Tetragonal Ba2FeTaO6 from first principles

The starting structure is that of BaTiO3 (Pm-3m), with Ti replaced by equal parts of Fe and Ta in one ordered arrangement.

Method
Structure relaxed by LDA in the program VASP. Also run on that structure: LDA+U (GPAW; U = 4.0 eV on Fe 3d). Relaxed separately: the machine-learned potential PET-OMat-S.

Computing times, on virtual CPUs of a shared server
Method | k-points | One run
LDA (VASP) | 7×7×4 | not given
LDA+U (GPAW) | 7×7×4 | 15 min on 2 CPUs
LAK (VASP) | 7×7×4 | not given
HSE06 (VASP) | 4×4×2 | not given
PET-OMat-S | n/a | under 1 s on 1 CPU
One run is the wall time to compute the 10-atom cell from scratch, at fixed geometry with those k-points, plus any analysis of its bands, orbitals and charges, which differs between methods.

The density of states is a broadened average over interpolated bands, and can be 20% or more from the value at the Fermi level itself. LDA: This metal's phonons change too much with the k-mesh or smearing to give. LDA often misses the gap of magnetic compounds like this one. Bulk Ba2FeTaO6 was computed with parallel spins. At its relaxed geometry under LDA, one antiparallel start ends about 140 meV per magnetic atom higher, and no other order was tried. The k-mesh alone can make changes of about 3% in the density of states, so its trend here is hardly resolved.

Structure
Tetragonal, P4/mmm (No. 123), with a = 3.970 Å, c = 8.054 Å
O 2g (0, 0, 0.256), 2f (0, 1/2, 0), 2e (0, 1/2, 1/2)
Fe 1a (0, 0, 0)
Ba 2h (1/2, 1/2, 0.227)
Ta 1b (0, 0, 1/2)

Stability
At 0 K, LDA finds no imaginary vibration at the zone centre.

Properties
Property | LDA | LDA+U | PET-OMat-S
Formation energy (eV/atom) | −2.929 | n/a | n/a
Spin moment per atom (μB) | 0.32 | 0.49 | n/a
Volume per atom (Å³) | 12.69 | n/a | 13.88
Bulk modulus (GPa) | 148 | n/a | 142
Density of states at E_F (states/eV per atom) | 0.26 | 0.04 | n/a
Shear modulus (GPa) | 97 | n/a | 92

It has no band gap in LDA, and the states at the Fermi level are mainly Fe d. Local-orbital PBE in the program CP2K has no result, as it didn't converge within the allowed steps.

Experiment
A sample of this composition has been made, with a cell that fits Pm-3m (quoted by Jaita et al., 2019).